Relaxed structures: Mg2Cd3Se2Te3

One point defect at a time was put into Mg2Cd3Se2Te3: Cd vacancy (site 1 of 3); Te vacancy (next to 4 Mg); Te vacancy (next to 2 Cd and 2 Mg). The perfect cell has 30 atoms. Its lattice was held, and the atoms relaxed.

Mg2Cd3Se2Te3 (Imm2), relaxed in r2SCAN:
{"group": "Imm2", "cell": {"a": 4.496, "b": 4.501, "c": 31.489}, "sites": [["Cd", "2a", 0, 0, 0.4026], ["Cd", "2a", 0, 0, 0.7951], ["Cd", "2a", 0, 0, 0.9956], ["Mg", "2a", 0, 0, 0.2058], ["Mg", "2a", 0, 0, 0.6016], ["Se", "2b", 0, 0.5, 0.7481], ["Se", "2b", 0, 0.5, 0.949], ["Te", "2b", 0, 0.5, 0.1538], ["Te", "2b", 0, 0.5, 0.3488], ["Te", "2b", 0, 0.5, 0.5496]]}

A neutral Cd vacancy (site 1 of 3) in Mg2Cd3Se2Te3 (Imm2), 30-atom cell, spin-polarized, relaxed in r2SCAN:
29
Lattice="4.5013 4.4962 0 9.0026 -4.4962 0 -2.2506 -2.2481 -15.7447" pbc="T T T"
Cd 6.76 -2.34 -15.547
Cd 2.243 -2.157 -15.547
Se 9.044 -2.269 -14.258
Se -0.041 -2.227 -14.258
Se 4.501 -2.248 -14.108
Cd 4.487 -4.598 -12.772
Cd 0 0 -12.835
Cd 4.515 0.102 -12.772
Te 6.757 -4.504 -11.042
Te 2.246 0.007 -11.042
Te 6.752 0 -11.01
Cd 6.739 -2.268 -9.325
Cd 2.264 -2.228 -9.325
Cd 2.251 2.248 -9.32
Se 4.501 -2.248 -7.813
Se 8.991 -2.249 -7.825
Se 4.513 2.249 -7.825
Mg 0 0 -6.463
Mg 4.522 0.004 -6.462
Mg 8.982 -0.004 -6.462
Te 2.268 0.024 -4.821
Te 6.752 0 -4.763
Te 11.236 -0.024 -4.821
Mg 6.769 -2.295 -3.137
Mg 2.251 2.248 -3.106
Mg 6.735 2.295 -3.137
Te 4.501 -2.248 -1.501
Te 8.997 -2.459 -1.449
Te 4.507 2.459 -1.449

A neutral Cd vacancy (site 1 of 3) in Mg2Cd3Se2Te3 (Imm2), 30-atom cell, spin-polarized, relaxed in PBEsol (doubtful):
29
Lattice="4.4666 4.47 0 8.9331 -4.47 0 -2.2333 -2.235 -15.6216" pbc="T T T"
Cd 6.719 -2.376 -15.442
Cd 2.214 -2.094 -15.442
Se 8.998 -2.276 -14.183
Se -0.065 -2.194 -14.183
Se 4.467 -2.235 -14.031
Cd 4.436 -4.587 -12.706
Cd 0 0 -12.737
Cd 4.497 0.117 -12.706
Te 6.692 -4.481 -10.989
Te 2.241 0.011 -10.989
Te 6.7 0 -10.953
Cd 6.686 -2.259 -9.284
Cd 2.247 -2.211 -9.284
Cd 2.233 2.235 -9.277
Se 4.467 -2.235 -7.785
Se 8.918 -2.237 -7.796
Se 4.482 2.237 -7.796
Mg 0 0 -6.41
Mg 4.499 0.002 -6.413
Mg 8.901 -0.002 -6.413
Te 2.259 0.038 -4.766
Te 11.14 -0.038 -4.766
Te 6.7 0 -4.683
Mg 6.764 -2.3 -3.063
Mg 6.636 2.3 -3.063
Mg 2.233 2.235 -3.01
Te 4.467 -2.235 -1.454
Te 8.943 -2.653 -1.329
Te 4.457 2.653 -1.329

A neutral Te vacancy (next to 4 Mg) in Mg2Cd3Se2Te3 (Imm2), 30-atom cell, relaxed in r2SCAN:
29
Lattice="4.5013 4.4962 0 9.0026 -4.4962 0 -2.2506 -2.2481 -15.7447" pbc="T T T"
Cd 11.216 -2.281 -15.688
Cd 2.288 -2.215 -15.688
Cd 6.752 -2.248 -15.726
Se 4.521 -2.251 -14.177
Se 0 -2.248 -14.193
Se 8.982 -2.246 -14.177
Cd 4.501 -4.496 -12.677
Cd -0.006 -0.008 -12.685
Cd 4.508 0.008 -12.685
Te 6.75 -4.478 -10.936
Te 2.251 0 -10.948
Te 6.754 -0.018 -10.936
Cd 2.228 -2.265 -9.233
Cd 6.752 -2.248 -9.179
Cd 2.273 2.265 -9.233
Se 9.042 -2.293 -7.695
Se 4.462 -2.203 -7.695
Se 4.501 2.248 -7.666
Mg 9.003 0 -6.417
Mg 0.185 -0.012 -6.269
Mg 4.316 0.012 -6.269
Te 11.306 -0.097 -4.796
Te 6.699 0.097 -4.796
Mg 2.274 1.867 -3.456
Mg 6.729 2.629 -3.456
Mg 6.752 -2.248 -3.198
Te 9.081 -2.291 -1.671
Te 4.422 -2.205 -1.671
Te 4.501 2.248 -1.73

A neutral Te vacancy (next to 4 Mg) in Mg2Cd3Se2Te3 (Imm2), 30-atom cell, relaxed in PBEsol:
29
Lattice="4.4666 4.47 0 8.9331 -4.47 0 -2.2333 -2.235 -15.6216" pbc="T T T"
Cd 11.128 -2.268 -15.56
Cd 2.272 -2.202 -15.56
Cd 6.7 -2.235 -15.595
Se 0 -2.235 -14.08
Se 4.487 -2.238 -14.061
Se 8.913 -2.232 -14.061
Cd 4.467 -4.47 -12.576
Cd -0.006 -0.009 -12.585
Cd 4.473 0.009 -12.585
Te 6.698 -4.451 -10.855
Te 2.233 0 -10.865
Te 6.702 -0.019 -10.855
Cd 2.211 -2.253 -9.172
Cd 2.256 2.253 -9.172
Cd 6.7 -2.235 -9.119
Se 8.973 -2.285 -7.652
Se 4.427 -2.185 -7.652
Se 4.467 2.235 -7.622
Mg 8.933 0 -6.375
Mg 0.21 -0.014 -6.212
Mg 4.257 0.014 -6.212
Te 11.226 -0.106 -4.749
Te 6.641 0.106 -4.749
Mg 2.206 -1.828 -3.442
Mg 2.261 1.828 -3.442
Mg 6.7 -2.235 -3.158
Te 4.467 2.235 -1.705
Te 9.026 -2.277 -1.641
Te 4.374 -2.193 -1.641

A neutral Te vacancy (next to 2 Cd and 2 Mg) in Mg2Cd3Se2Te3 (Imm2), 30-atom cell, relaxed in r2SCAN:
29
Lattice="4.5013 4.4962 0 9.0026 -4.4962 0 -2.2506 -2.2481 -15.7447" pbc="T T T"
Cd 2.21 -1.421 -15.73
Cd 2.292 1.421 -15.73
Cd 6.752 -2.248 -15.557
Se 9.045 -2.289 -14.205
Se 0 -2.248 -14.244
Se 4.459 -2.207 -14.205
Cd 4.501 -4.496 -12.802
Cd 8.923 -4.54 -12.748
Cd 4.581 0.044 -12.748
Te 2.251 0 -11.062
Te 6.71 -4.494 -10.988
Te 6.793 -0.002 -10.988
Cd 2.278 -2.217 -9.349
Cd 6.752 -2.248 -9.305
Cd 2.224 2.217 -9.349
Se 9.002 -2.257 -7.768
Se 4.502 -2.239 -7.768
Se 4.501 2.248 -7.83
Mg -0.029 -0.031 -6.485
Mg 4.53 0.031 -6.485
Mg 9.003 0 -6.451
Te 2.251 0 -4.809
Te 6.75 -0.041 -4.738
Te 11.255 0.041 -4.738
Mg 10.851 -2.243 -3.277
Mg 7.154 2.243 -3.277
Mg 6.752 -2.248 -2.958
Te 8.997 -2.5 -1.33
Te 4.507 -1.996 -1.33

A neutral Te vacancy (next to 2 Cd and 2 Mg) in Mg2Cd3Se2Te3 (Imm2), 30-atom cell, relaxed in PBEsol:
29
Lattice="4.4666 4.47 0 8.9331 -4.47 0 -2.2333 -2.235 -15.6216" pbc="T T T"
Cd 6.7 -2.235 -15.429
Se 0 -2.235 -14.16
Se 8.988 -2.284 -14.107
Se 4.411 -2.186 -14.107
Cd 4.467 -4.47 -12.717
Cd 8.857 -4.52 -12.658
Cd 4.543 0.05 -12.658
Te 2.233 0 -10.995
Te 6.658 -4.467 -10.926
Te 6.742 -0.003 -10.926
Cd 2.261 -2.207 -9.294
Cd 6.7 -2.235 -9.253
Cd 2.205 2.207 -9.294
Se 4.467 2.235 -7.799
Se 4.468 -2.228 -7.737
Se 8.931 -2.242 -7.737
Mg -0.023 -0.027 -6.432
Mg 4.489 0.027 -6.432
Mg 8.933 0 -6.394
Te 2.233 0 -4.741
Te 6.692 -0.032 -4.685
Te 11.174 0.032 -4.685
Mg 10.847 -2.231 -3.162
Mg 7.019 2.231 -3.162
Mg 6.7 -2.235 -2.929
Te 8.924 -2.496 -1.275
Te 4.476 -1.974 -1.275
Cd 4.43 0.807 -0.012
Cd 4.503 3.663 -0.012
